Relaxed structures: HfZrSe4

One point defect at a time was put into a sheet of HfZrSe4: Hf vacancy; Zr-on-Hf antisite; Hf-on-Zr antisite. The perfect cell has 36 atoms. Its lattice was held, and the atoms relaxed.

A neutral Hf vacancy in a sheet of HfZrSe4, 36-atom cell, spin-polarized, relaxed in PBEsol (VASP):
35
Lattice="12.8891 0 0 -6.4446 11.1873 0 0 0 16.1891" pbc="T T F"
Se 8.524 0 6.461
Se 5.362 1.861 6.536
Se -1.066 1.964 6.534
Se 2.157 3.732 6.524
Se 8.548 3.774 6.48
Se -1.065 5.621 6.505
Se 5.38 5.566 6.505
Se 2.103 7.413 6.48
Se -4.287 7.456 6.524
Se 5.379 9.223 6.534
Se -1.082 9.326 6.536
Se 2.057 0 6.741
Zr 9.72 1.854 8.003
Zr 3.275 9.333 8.003
Hf 6.445 0 8.095
Hf 0 3.723 8.095
Hf 6.445 3.713 8.095
Zr -3.222 5.594 8.095
Zr 3.222 5.594 8.095
Hf 0 7.474 8.095
Hf 6.445 7.464 8.095
Zr 3.17 1.854 8.186
Zr -3.275 9.333 8.186
Se 10.832 0 9.448
Se 4.365 0 9.729
Se 7.527 1.861 9.653
Se 1.066 1.964 9.655
Se 10.732 3.732 9.665
Se 4.341 3.774 9.709
Se 1.065 5.621 9.684
Se 7.509 5.566 9.684
Se -2.103 7.413 9.709
Se 4.287 7.456 9.665
Se 7.51 9.223 9.655
Se 1.082 9.326 9.653

A neutral Zr-on-Hf antisite in a sheet of HfZrSe4, 36-atom cell, relaxed in PBEsol (VASP):
36
Lattice="12.8891 0 0 -6.4446 11.1873 0 0 0 16.1891" pbc="T T F"
Se 2.152 0 6.51
Se 8.576 0 6.516
Se -1.065 1.883 6.516
Se 5.391 1.865 6.522
Se 2.132 3.729 6.516
Se 8.575 3.731 6.516
Se -1.057 5.596 6.522
Se 5.388 5.591 6.522
Se 2.13 7.456 6.516
Se 8.577 7.458 6.516
Se -1.053 9.323 6.522
Se 5.379 9.305 6.516
Zr 0 0 8.095
Hf 6.445 0 8.095
Zr 3.225 1.866 8.095
Zr 9.664 1.866 8.094
Hf 0 3.733 8.095
Hf 6.445 3.729 8.095
Zr -3.222 5.594 8.095
Zr 3.222 5.594 8.095
Hf 0 7.458 8.095
Hf 6.445 7.455 8.095
Zr -3.22 9.321 8.095
Zr 3.22 9.321 8.094
Se 4.313 0 9.673
Se 10.737 0 9.679
Se 1.065 1.883 9.673
Se 7.498 1.865 9.667
Se -2.132 3.729 9.673
Se 4.314 3.731 9.674
Se 1.057 5.596 9.667
Se 7.501 5.591 9.667
Se -2.13 7.456 9.674
Se 4.313 7.458 9.673
Se 1.053 9.323 9.667
Se 7.51 9.305 9.673

A neutral Hf-on-Zr antisite in a sheet of HfZrSe4, 36-atom cell, relaxed in PBEsol (VASP):
36
Lattice="12.8891 0 0 -6.4446 11.1873 0 0 0 16.1891" pbc="T T F"
Se 2.142 0.017 6.523
Se 8.574 0 6.517
Se -1.055 1.865 6.523
Se 5.369 1.865 6.529
Se 2.142 3.712 6.523
Se 8.574 3.729 6.517
Se -1.054 5.592 6.524
Se 5.389 5.593 6.523
Se 2.133 7.456 6.517
Se 8.578 7.46 6.517
Se -1.056 9.323 6.523
Se 5.391 9.325 6.524
Hf 0.003 0.002 8.094
Hf 6.442 0.002 8.095
Hf 3.222 1.865 8.095
Zr 9.667 1.865 8.095
Hf 0.003 3.727 8.094
Hf 6.442 3.727 8.095
Zr -3.222 5.593 8.095
Zr 3.222 5.591 8.095
Hf 0 7.458 8.095
Hf 6.445 7.458 8.095
Zr -3.222 9.326 8.095
Zr 3.222 9.323 8.095
Se 4.302 0.017 9.666
Se 10.76 0 9.672
Se 1.076 1.865 9.66
Se 7.5 1.865 9.666
Se -2.129 3.729 9.672
Se 4.302 3.712 9.666
Se 1.056 5.593 9.666
Se 7.499 5.592 9.666
Se -2.133 7.46 9.672
Se 4.312 7.456 9.672
Se 1.054 9.325 9.666
Se 7.5 9.323 9.666
